Relaxed structures: K2GeBr4

Biaxial strain was applied to K2GeBr4 in the (001) plane. Positive strain is tensile. Indices refer to the conventional cell of the ordered crystal (C2/m). The atoms and the rest of the lattice relaxed, so that the only stress is the imposed one.

K2GeBr4 (C2/m), relaxed in r2SCAN (our DFT code):
{"group": "C2/m", "cell": {"a": 13.451, "b": 4.242, "c": 8.877, "beta": 117.72}, "sites": [["Br", "4i", 0.0601, 0, 0.3466], ["Br", "4i", 0.1553, 0.5, 0.0586], ["Ge", "2a", 0, 0, 0], ["K", "4i", 0.1533, 0.5, 0.6758]]}

K2GeBr4 (C2/m), relaxed in BEEF-vdW (VASP):
{"group": "C2/m", "cell": {"a": 13.759, "b": 4.361, "c": 9.036, "beta": 117.94}, "sites": [["Br", "4i", 0.0626, 0, 0.3484], ["Br", "4i", 0.1544, 0.5, 0.0585], ["Ge", "2a", 0, 0, 0], ["K", "4i", 0.155, 0.5, 0.6755]]}

K2GeBr4 (C2/m), relaxed in LDA (CP2K):
{"group": "C2/m", "cell": {"a": 12.716, "b": 4.149, "c": 8.643, "beta": 116.57}, "sites": [["Br", "4i", 0.0633, 0, 0.3497], ["Br", "4i", 0.1595, 0.5, 0.0541], ["Ge", "2a", 0, 0, 0], ["K", "4i", 0.1562, 0.5, 0.6714]]}

K2GeBr4 (C2/m), -1% biaxial strain in the (001) plane, relaxed in r2SCAN (our DFT code):
{"group": "C2/m", "cell": {"a": 13.316, "b": 4.199, "c": 8.904, "beta": 117.25}, "sites": [["Br", "4i", 0.0608, 0, 0.3457], ["Br", "4i", 0.1564, 0.5, 0.0574], ["Ge", "2a", 0, 0, 0], ["K", "4i", 0.1538, 0.5, 0.6741]]}

K2GeBr4 (C2/m), -1% biaxial strain in the (001) plane, relaxed in PBEsol (our DFT code):
{"group": "C2/m", "cell": {"a": 13.119, "b": 4.147, "c": 8.805, "beta": 116.67}, "sites": [["Br", "4i", 0.0597, 0, 0.3451], ["Br", "4i", 0.1567, 0.5, 0.0554], ["Ge", "2a", 0, 0, 0], ["K", "4i", 0.1547, 0.5, 0.6732]]}

K2GeBr4 (C2/m), -1% biaxial strain in the (001) plane, relaxed in BEEF-vdW (VASP):
{"group": "C2/m", "cell": {"a": 13.612, "b": 4.318, "c": 9.067, "beta": 117.46}, "sites": [["Br", "4i", 0.0631, 0, 0.3474], ["Br", "4i", 0.1556, 0.5, 0.0573], ["Ge", "2a", 0, 0, 0], ["K", "4i", 0.1553, 0.5, 0.674]]}

K2GeBr4 (C2/m), -1% biaxial strain in the (001) plane, relaxed in LDA (CP2K):
{"group": "C2/m", "cell": {"a": 12.594, "b": 4.108, "c": 8.673, "beta": 116.16}, "sites": [["Br", "4i", 0.0634, 0, 0.3485], ["Br", "4i", 0.1608, 0.5, 0.0542], ["Ge", "2a", 0, 0, 0], ["K", "4i", 0.1563, 0.5, 0.6702]]}

K2GeBr4 (C2/m), -0.5% biaxial strain in the (001) plane, relaxed in r2SCAN (our DFT code):
{"group": "C2/m", "cell": {"a": 13.383, "b": 4.22, "c": 8.891, "beta": 117.48}, "sites": [["Br", "4i", 0.0604, 0, 0.3462], ["Br", "4i", 0.1559, 0.5, 0.0579], ["Ge", "2a", 0, 0, 0], ["K", "4i", 0.1535, 0.5, 0.675]]}

K2GeBr4 (C2/m), -0.5% biaxial strain in the (001) plane, relaxed in PBEsol (our DFT code):
{"group": "C2/m", "cell": {"a": 13.185, "b": 4.168, "c": 8.791, "beta": 116.9}, "sites": [["Br", "4i", 0.0594, 0, 0.3455], ["Br", "4i", 0.1561, 0.5, 0.056], ["Ge", "2a", 0, 0, 0], ["K", "4i", 0.1544, 0.5, 0.6741]]}

K2GeBr4 (C2/m), -0.5% biaxial strain in the (001) plane, relaxed in BEEF-vdW (VASP):
{"group": "C2/m", "cell": {"a": 13.681, "b": 4.34, "c": 9.051, "beta": 117.69}, "sites": [["Br", "4i", 0.0629, 0, 0.3479], ["Br", "4i", 0.155, 0.5, 0.0578], ["Ge", "2a", 0, 0, 0], ["K", "4i", 0.1552, 0.5, 0.6747]]}

K2GeBr4 (C2/m), -0.5% biaxial strain in the (001) plane, relaxed in LDA (CP2K):
{"group": "C2/m", "cell": {"a": 12.658, "b": 4.129, "c": 8.658, "beta": 116.37}, "sites": [["Br", "4i", 0.0634, 0, 0.3491], ["Br", "4i", 0.1601, 0.5, 0.0541], ["Ge", "2a", 0, 0, 0], ["K", "4i", 0.1563, 0.5, 0.6708]]}

K2GeBr4 (C2/m), +0.5% biaxial strain in the (001) plane, relaxed in r2SCAN (our DFT code):
{"group": "C2/m", "cell": {"a": 13.518, "b": 4.262, "c": 8.865, "beta": 117.96}, "sites": [["Br", "4i", 0.0596, 0, 0.3469], ["Br", "4i", 0.1548, 0.5, 0.0594], ["Ge", "2a", 0, 0, 0], ["K", "4i", 0.153, 0.5, 0.6767]]}

K2GeBr4 (C2/m), +0.5% biaxial strain in the (001) plane, relaxed in PBEsol (our DFT code):
{"group": "C2/m", "cell": {"a": 13.318, "b": 4.21, "c": 8.766, "beta": 117.38}, "sites": [["Br", "4i", 0.0585, 0, 0.3464], ["Br", "4i", 0.1549, 0.5, 0.0574], ["Ge", "2a", 0, 0, 0], ["K", "4i", 0.1538, 0.5, 0.6758]]}

K2GeBr4 (C2/m), +0.5% biaxial strain in the (001) plane, relaxed in BEEF-vdW (VASP):
{"group": "C2/m", "cell": {"a": 13.818, "b": 4.383, "c": 9.022, "beta": 118.15}, "sites": [["Br", "4i", 0.0624, 0, 0.3488], ["Br", "4i", 0.154, 0.5, 0.0592], ["Ge", "2a", 0, 0, 0], ["K", "4i", 0.1548, 0.5, 0.6763]]}

K2GeBr4 (C2/m), +0.5% biaxial strain in the (001) plane, relaxed in LDA (CP2K):
{"group": "C2/m", "cell": {"a": 12.785, "b": 4.17, "c": 8.628, "beta": 116.8}, "sites": [["Br", "4i", 0.0632, 0, 0.3503], ["Br", "4i", 0.1588, 0.5, 0.0542], ["Ge", "2a", 0, 0, 0], ["K", "4i", 0.1561, 0.5, 0.6721]]}

K2GeBr4 (C2/m), +1% biaxial strain in the (001) plane, relaxed in r2SCAN (our DFT code):
{"group": "C2/m", "cell": {"a": 13.585, "b": 4.284, "c": 8.854, "beta": 118.21}, "sites": [["Br", "4i", 0.0591, 0, 0.3473], ["Br", "4i", 0.1543, 0.5, 0.0602], ["Ge", "2a", 0, 0, 0], ["K", "4i", 0.1527, 0.5, 0.6776]]}

K2GeBr4 (C2/m), +1% biaxial strain in the (001) plane, relaxed in PBEsol (our DFT code):
{"group": "C2/m", "cell": {"a": 13.384, "b": 4.231, "c": 8.755, "beta": 117.63}, "sites": [["Br", "4i", 0.058, 0, 0.3467], ["Br", "4i", 0.1543, 0.5, 0.0583], ["Ge", "2a", 0, 0, 0], ["K", "4i", 0.1535, 0.5, 0.6767]]}

K2GeBr4 (C2/m), +1% biaxial strain in the (001) plane, relaxed in BEEF-vdW (VASP):
{"group": "C2/m", "cell": {"a": 13.887, "b": 4.405, "c": 9.008, "beta": 118.38}, "sites": [["Br", "4i", 0.0622, 0, 0.3493], ["Br", "4i", 0.1535, 0.5, 0.0598], ["Ge", "2a", 0, 0, 0], ["K", "4i", 0.1548, 0.5, 0.6771]]}

K2GeBr4 (C2/m), +1% biaxial strain in the (001) plane, relaxed in LDA (CP2K):
{"group": "C2/m", "cell": {"a": 12.848, "b": 4.191, "c": 8.613, "beta": 117.02}, "sites": [["Br", "4i", 0.063, 0, 0.3509], ["Br", "4i", 0.1582, 0.5, 0.0544], ["Ge", "2a", 0, 0, 0], ["K", "4i", 0.1561, 0.5, 0.6727]]}

K2GeBr4 (C2/m), +1% biaxial strain in the (001) plane, other dimensions held, relaxed in r2SCAN (our DFT code):
{"group": "C2/m", "cell": {"a": 13.585, "b": 4.284, "c": 8.896, "beta": 117.95}, "sites": [["Br", "4i", 0.0581, 0, 0.3458], ["Br", "4i", 0.1543, 0.5, 0.0602], ["Ge", "2a", 0, 0, 0], ["K", "4i", 0.1526, 0.5, 0.6775]]}

K2GeBr4 (C2/m), +1% biaxial strain in the (001) plane, other dimensions held, relaxed in PBEsol (our DFT code):
{"group": "C2/m", "cell": {"a": 13.384, "b": 4.231, "c": 8.797, "beta": 117.37}, "sites": [["Br", "4i", 0.057, 0, 0.3452], ["Br", "4i", 0.1543, 0.5, 0.0583], ["Ge", "2a", 0, 0, 0], ["K", "4i", 0.1533, 0.5, 0.6768]]}

K2GeBr4 (C2/m), +1% biaxial strain in the (001) plane, other dimensions held, relaxed in BEEF-vdW (VASP):
{"group": "C2/m", "cell": {"a": 13.887, "b": 4.405, "c": 9.055, "beta": 118.15}, "sites": [["Br", "4i", 0.0612, 0, 0.3478], ["Br", "4i", 0.1535, 0.5, 0.0599], ["Ge", "2a", 0, 0, 0], ["K", "4i", 0.1547, 0.5, 0.6768]]}

K2GeBr4 (C2/m), +1% biaxial strain in the (001) plane, other dimensions held, relaxed in LDA (CP2K):
{"group": "C2/m", "cell": {"a": 12.848, "b": 4.191, "c": 8.66, "beta": 116.82}, "sites": [["Br", "4i", 0.0619, 0, 0.3494], ["Br", "4i", 0.1583, 0.5, 0.0544], ["Ge", "2a", 0, 0, 0], ["K", "4i", 0.1559, 0.5, 0.6727]]}
